TaWMo2S8 (Cm)

The starting structure is that of MoS2 (R3m), with 1/4 of the Mo replaced by W and 1/4 of the Mo replaced by Ta in one ordered arrangement.

VASP relaxed the cell in r2SCAN+D3(BJ), with PBE PAW potentials (S, Mo_sv, Ta_pv, W_sv), a 450 eV cutoff, Gaussian smearing of 0.1 eV. A copy was also relaxed with rev-vdW-DF2 (VASP).

Computing times, on virtual CPUs of a shared AMD EPYC server
Method | k-points | One run
r2SCAN+D3(BJ) (VASP) | 9×9×3 | not given
r2SCAN+D3(BJ) (GPAW) | 9×9×3 | 13 min on 8 CPUs
rev-vdW-DF2 (VASP) | 9×9×3 | not given
r2SCAN+rVV10 (VASP) | 9×9×3 | not given
One run is the wall time to compute the 12-atom cell from scratch, at fixed geometry with those k-points, plus any analysis of its bands, orbitals and charges, which differs between methods.

The formation energy's elemental references include the S8 molecule. The density of states is a broadened average over interpolated bands, and can be 20% or more from the value at the Fermi level itself.

Property | Method and value
Formation energy (eV/atom) | r2SCAN+D3(BJ) gives −1.087, rev-vdW-DF2 gives −1.060
Volume per atom (Å³) | r2SCAN+D3(BJ) gives 18.11, rev-vdW-DF2 gives 18.04
Density of states within 0.4 eV of E_F (states/eV per atom) | r2SCAN+D3(BJ) gives 0.24, rev-vdW-DF2 gives 0.28

It has no band gap in r2SCAN+D3(BJ), and the states at the Fermi level are mainly Ta d, Mo d, S p and W d.

The crystal is monoclinic, Cm (No. 8), with a = 12.240 Å, b = 3.222 Å, c = 11.151 Å, β = 98.8°. Its sites are S 2a (0.8717, 0, 0.1408), 2a (0.1292, 0, 0.1843), 2a (0.3732, 0, 0.3993), 2a (0.6269, 0, 0.4423), 2a (0.8729, 0, 0.6477), 2a (0.1273, 0, 0.6901), 2a (0.3733, 0, 0.8940), 2a (0.6278, 0, 0.9363); Mo 2a (0.0007, 0, 0.9962), 2a (0.5003, 0, 0.7509); Ta 2a (0.5005, 0, 0.2475); W 2a (0.0000, 0, 0.5045).